Relaxed structures: ScGa2AlN4

Biaxial strain was applied to ScGa2AlN4 in the (0001) plane. Positive strain is tensile. Indices refer to the conventional cell of the ordered crystal (P3m1). The atoms and the rest of the lattice relaxed, so that the only stress is the imposed one.

ScGa2AlN4 (P3m1), +1.2% biaxial strain in the (0001) plane, relaxed in PBE (VASP):
{"group": "P3m1", "cell": {"a": 3.305, "c": 10.472}, "sites": [["Al", "1a", 0, 0, 0.2436], ["Ga", "1a", 0, 0, 0.7568], ["Ga", "1c", "2/3", "1/3", 0.0038], ["N", "1a", 0, 0, 0.424], ["N", "1a", 0, 0, 0.9469], ["N", "1c", "2/3", "1/3", 0.1941], ["N", "1c", "2/3", "1/3", 0.6981], ["Sc", "1c", "2/3", "1/3", 0.4927]]}

ScGa2AlN4 (P3m1), +2.4% biaxial strain in the (0001) plane, relaxed in PBE (VASP):
{"group": "P3m1", "cell": {"a": 3.344, "c": 10.382}, "sites": [["Al", "1a", 0, 0, 0.2434], ["Ga", "1a", 0, 0, 0.7557], ["Ga", "1c", "2/3", "1/3", 0.0032], ["N", "1a", 0, 0, 0.4253], ["N", "1a", 0, 0, 0.9477], ["N", "1c", "2/3", "1/3", 0.1952], ["N", "1c", "2/3", "1/3", 0.6983], ["Sc", "1c", "2/3", "1/3", 0.491]]}

ScGa2AlN4 (P3m1), +3.6% biaxial strain in the (0001) plane, relaxed in PBE (VASP):
{"group": "P3m1", "cell": {"a": 3.384, "c": 10.286}, "sites": [["Al", "1a", 0, 0, 0.2432], ["Ga", "1a", 0, 0, 0.7546], ["Ga", "1c", "2/3", "1/3", 0.0026], ["N", "1a", 0, 0, 0.4267], ["N", "1a", 0, 0, 0.9486], ["N", "1c", "2/3", "1/3", 0.1965], ["N", "1c", "2/3", "1/3", 0.6986], ["Sc", "1c", "2/3", "1/3", 0.4893]]}

ScGa2AlN4 (P3m1), +3.6% biaxial strain in the (0001) plane, other dimensions held, relaxed in PBE (VASP):
{"group": "P3m1", "cell": {"a": 3.384, "c": 10.558}, "sites": [["Al", "1a", 0, 0, 0.2443], ["Ga", "1a", 0, 0, 0.7563], ["Ga", "1c", "2/3", "1/3", 0.0038], ["N", "1a", 0, 0, 0.4251], ["N", "1a", 0, 0, 0.9473], ["N", "1c", "2/3", "1/3", 0.1949], ["N", "1c", "2/3", "1/3", 0.6974], ["Sc", "1c", "2/3", "1/3", 0.491]]}
